HfZrO3Te (Pmm2)

HfZrO3Te was derived from HfZrO3Se (Pmm2; itself made from ZrO2 by substitution) by replacing Se by Te.

PBEsol: plane-wave DFT (VASP), gave the structure
G0W0@PBE: many-body GW (VASP), at the PBEsol geometry
r2SCAN: meta-GGA DFT (GPAW), relaxed for itself

Computing times, on virtual CPUs of a shared server
Method | k-points | One run
PBEsol (VASP) | 7×6×4 | not given
r2SCAN (GPAW) | 7×6×4 | 4.3 min on 4 CPUs
PBE0@PBE (GPAW) | 4×4×2 | 2.8 min on 2 CPUs
G0W0@PBE (VASP) | 3×3×2 | not given
One run is the wall time to compute the 6-atom cell from scratch, at fixed geometry with those k-points, plus any analysis of its bands, orbitals and charges, which differs between methods.

The cell's proportions changed by 27% as it relaxed. The G0W0@PBE k-mesh misses a band edge, which was reached by a step of 0.49 eV along the PBEsol bands. Spin-orbit coupling is left out of the properties listed below, though the crystal holds Te. A static permittivity above about 25 can be sensitive to the pseudopotential for Hf. Programs then differ by 10 to 40%, and two that agree can share an error.

The crystal is orthorhombic, Pmm2 (No. 25), with a = 3.231 Å, b = 3.978 Å, c = 8.308 Å. Its sites are O 1b (0, 1/2, 0.831), 1c (1/2, 0, 0.717), 1c (1/2, 0, 0.043); Te 1b (0, 1/2, 0.359); Zr 1d (1/2, 1/2, 0.637); Hf 1a (0, 0, 0.913).

Property | PBEsol | G0W0@PBE | r2SCAN
Band gap (eV) | 0.91 | 1.46 | 0.92
Formation energy (eV/atom) | −2.727 | n/a | n/a
Volume per atom (Å³) | 17.80 | n/a | 18.30
Mean static permittivity | 32.4 | n/a | n/a

In PBEsol the gap is indirect; the valence edge is mainly Zr d; the conduction edge is mainly Zr d and Te p. PBE in the program GPAW disagrees on the volume per atom, giving 20.32 Å³. The hybrid PBE0@PBE in the program GPAW disagrees on the band gap, giving 1.95 eV. The machine-learned potential MACE-MPA-0+D3(BJ) has no result, as it relaxes the crystal to another structure.

At 0 K, PBEsol finds no imaginary vibration at the zone centre.